C2H6IN (Pbca)

This crystal was modelled from C2H6ISb (Pbca) by replacing Sb by N.

How was it computed?
The geometry is from HSE06+D3 (VASP, 520 eV cutoff) under symmetry constraints. Values from r2SCAN+D3(BJ) (our DFT code) follow a separate relaxation.

Computing times, on virtual CPUs of a shared AMD EPYC server
Method | k-points | One run
HSE06+D3 (VASP) | 3×2×1 | not given
r2SCAN+D3(BJ) (our DFT code) | 3×2×1 | 87 s on 2 CPUs
LMBJ (VASP) | 3×2×1 | not given
r2SCAN+D3(BJ)-ATM (our DFT code) | 3×2×1 | 36 s on 2 CPUs
DD-PBE0+SOC (our DFT code) | 2×1×1 | 3.6 min on 8 CPUs
One run is the wall time to compute the 80-atom cell from scratch, at fixed geometry with those k-points, plus any analysis of its bands, orbitals and charges, which differs between methods. One run of DD-PBE0+SOC (our DFT code) leaves out the run for its permittivity. Semilocal runs correct the energies, forces and stresses of HSE06+D3 (VASP) for a coarse k-mesh, and a single run's time leaves them out.

An atom moved by 1.4 Å as the cell relaxed, so its bonds may not be those that it was built with. The cell's proportions changed by 28% as it relaxed. Spin-orbit coupling is left out of the properties listed below, though the crystal holds I. The formation energy's elemental references include diamond-cubic C and the I2 molecule. HSE06+D3 (VASP): In tests on layered crystals, this functional mostly had a layer's own lattice within 1%, but put the layers 2 to 3% too far apart. The HSE06+D3 k-mesh is coarse, which can put its gap about 0.05 eV off.

What does the calculation predict?
Band gap (eV): HSE06+D3 gives 3.39, r2SCAN+D3(BJ) gives 2.32
Formation energy (eV/atom): r2SCAN+D3(BJ) gives −0.078
Volume per atom (Å³): HSE06+D3 gives 12.66, r2SCAN+D3(BJ) gives 12.28
Harmonic-mean electron mass (m_e): r2SCAN+D3(BJ) gives 2.470

In HSE06+D3 the gap is direct; the valence edge is mainly I p and N p; the conduction edge is mainly I p and N p. The hybrid DD-PBE0+SOC in our DFT code disagrees on the band gap, giving 4.94 eV. The machine-learned potential PET-OMAD-S+D3(BJ) disagrees on the volume per atom, giving 10.66 Å³.

What is known of its stability?
At 0 K, rVV10 in our DFT code finds no imaginary vibration at the zone centre, though the machine-learned potential PET-OMAD-S+D3(BJ) finds it unstable, with imaginary vibration at the zone centre (down to 57i cm⁻¹).

Where are the atoms?
data_C2H6IN
_symmetry_space_group_name_H-M 'Pbca'
_symmetry_Int_Tables_number 61
_cell_length_a 5.938
_cell_length_b 11.712
_cell_length_c 14.561
_cell_angle_alpha 90
_cell_angle_beta 90
_cell_angle_gamma 90
loop_
_atom_site_label
_atom_site_fract_x
_atom_site_fract_y
_atom_site_fract_z
H1 0.0878 0.1908 0.1196
H2 0.0806 0.1883 0.4343
H3 0.0442 0.0421 0.1305
H4 0.4442 0.273 0.1506
H5 0.1745 0.1849 0.3176
H6 0.1925 0.0973 0.0335
C1 0.0272 0.191 0.362
C2 0.1633 0.1069 0.1076
N1 0.3673 0.1019 0.1628
I1 0.4835 0.4435 0.3499